Relaxed structures: Nb5In

One point defect at a time was put into Nb5In: Nb vacancy (next to 14 Nb); In vacancy. The perfect cell has 24 atoms. Its lattice was held, and the atoms relaxed.

Nb5In (P4/mmm), relaxed in r2SCAN+D3(BJ)-ATM:
{"group": "P4/mmm", "cell": {"a": 3.407, "c": 9.511}, "sites": [["In", "1d", 0.5, 0.5, 0.5], ["Nb", "1a", 0, 0, 0], ["Nb", "2g", 0, 0, 0.3225], ["Nb", "2h", 0.5, 0.5, 0.1697]]}

A neutral Nb vacancy (next to 14 Nb) in Nb5In (P4/mmm), 24-atom cell, relaxed in r2SCAN:
{"group": "I4/mmm", "cell": {"a": 6.836, "c": 19.101}, "sites": [["In", "8f", 0.25, 0.25, 0.25], ["Nb", "2b", 0, 0, 0.5], ["Nb", "4c", 0, 0.5, 0], ["Nb", "4e", 0, 0, 0.1628], ["Nb", "4e", 0, 0, 0.3378], ["Nb", "8g", 0, 0.5, 0.1581], ["Nb", "16m", 0.2498, 0.2498, 0.4159]]}

A neutral Nb vacancy (next to 14 Nb) in Nb5In (P4/mmm), 24-atom cell, relaxed in PBEsol:
{"group": "I4/mmm", "cell": {"a": 6.765, "c": 18.963}, "sites": [["In", "8f", 0.25, 0.25, 0.25], ["Nb", "2b", 0, 0, 0.5], ["Nb", "4c", 0, 0.5, 0], ["Nb", "4e", 0, 0, 0.1625], ["Nb", "4e", 0, 0, 0.3376], ["Nb", "8g", 0, 0.5, 0.1585], ["Nb", "16m", 0.2497, 0.2497, 0.4162]]}

A neutral Nb vacancy (next to 14 Nb) in Nb5In (P4/mmm), 24-atom cell, relaxed in r2SCAN+D3(BJ)-ATM:
{"group": "I4/mmm", "cell": {"a": 6.815, "c": 19.022}, "sites": [["In", "8f", 0.25, 0.25, 0.25], ["Nb", "2b", 0, 0, 0.5], ["Nb", "4c", 0, 0.5, 0], ["Nb", "4e", 0, 0, 0.1628], ["Nb", "4e", 0, 0, 0.3376], ["Nb", "8g", 0, 0.5, 0.1585], ["Nb", "16m", 0.2499, 0.2499, 0.084]]}

A neutral In vacancy in Nb5In (P4/mmm), 24-atom cell, relaxed in r2SCAN:
{"group": "I4/mmm", "cell": {"a": 6.836, "c": 19.101}, "sites": [["In", "2a", 0, 0, 0], ["In", "4c", 0, 0.5, 0], ["Nb", "4e", 0, 0, 0.162], ["Nb", "4e", 0, 0, 0.3317], ["Nb", "8f", 0.25, 0.25, 0.25], ["Nb", "8g", 0, 0.5, 0.1644], ["Nb", "16m", 0.2395, 0.2395, 0.4123]]}

A neutral In vacancy in Nb5In (P4/mmm), 24-atom cell, relaxed in PBEsol:
{"group": "I4/mmm", "cell": {"a": 6.765, "c": 18.963}, "sites": [["In", "2a", 0, 0, 0], ["In", "4c", 0, 0.5, 0], ["Nb", "4e", 0, 0, 0.1619], ["Nb", "4e", 0, 0, 0.332], ["Nb", "8f", 0.25, 0.25, 0.25], ["Nb", "8g", 0, 0.5, 0.1645], ["Nb", "16m", 0.2395, 0.2395, 0.4128]]}

A neutral In vacancy in Nb5In (P4/mmm), 24-atom cell, relaxed in r2SCAN+D3(BJ)-ATM:
{"group": "I4/mmm", "cell": {"a": 6.815, "c": 19.022}, "sites": [["In", "2a", 0, 0, 0], ["In", "4c", 0, 0.5, 0], ["Nb", "4e", 0, 0, 0.162], ["Nb", "4e", 0, 0, 0.3319], ["Nb", "8f", 0.25, 0.25, 0.25], ["Nb", "8g", 0, 0.5, 0.1644], ["Nb", "16m", 0.2394, 0.2394, 0.4127]]}
